Pb4MgSe3Te2 (R3m)

This crystal was modelled from Pb4SnSe3Te2 (R3m; itself made from Pb4SnSe5 by substitution) by replacing Sn by Mg.

How was it computed?
PBE: plane-wave DFT (our DFT code), gave the structure
HSE06: hybrid DFT (VASP), at the PBE geometry
PET-OMAD-S: machine-learned potential, relaxed for itself

Computing times, on virtual CPUs of a shared Intel Xeon (Granite Rapids) server
Method | k-points | One run
PBE (our DFT code) | 6×6×1 | 2 min on 1 CPU
r2SCAN (VASP) | 6×6×1 | not given
HSE06 (VASP) | 4×4×1 | not given
PET-OMAD-S | n/a | under 1 s on 1 CPU
One run is the wall time to compute the 10-atom cell from scratch, at fixed geometry with those k-points, plus any analysis of its bands, orbitals and charges, which differs between methods.

Spin-orbit coupling is left out of the properties listed below, though the crystal holds Pb and Te.

What does the calculation predict?
Property | Method and value
Band gap (eV) | PBE gives 0.47, HSE06 gives 0.88
Formation energy (eV/atom) | PBE gives −0.590, PET-OMAD-S gives −0.576
Volume per atom (Å³) | PBE gives 30.23, PET-OMAD-S gives 28.66
Bulk modulus (GPa) | PBE gives 45, PET-OMAD-S gives 47

In PBE the gap is indirect; the valence edge is mainly Se p, Te p and Pb s. The tight-binding model GFN1-xTB disagrees on the bulk modulus, giving 72 GPa.

What is known of its stability?
At 0 K, PBE finds no imaginary vibration at the zone centre.

Where are the atoms?
The crystal is trigonal (R3m). Its primitive cell in JSON:
{"lattice_angstrom": [[2.1944, -3.8008, 0.0001], [4.3888, 0.0, 0.0001], [-2.1946, 1.2671, 18.1252]], "species": ["Se", "Se", "Se", "Mg", "Te", "Te", "Pb", "Pb", "Pb", "Pb"], "fractional": [[0.3058, 0.3058, 0.9173], [0.9054, 0.9054, 0.7162], [0.6909, 0.6909, 0.0727], [0.9986, 0.9986, 0.9957], [0.5023, 0.5023, 0.5069], [0.0951, 0.0951, 0.2853], [0.3916, 0.3916, 0.1747], [0.7988, 0.7988, 0.3965], [0.2063, 0.2063, 0.6189], [0.6053, 0.6053, 0.8158]]}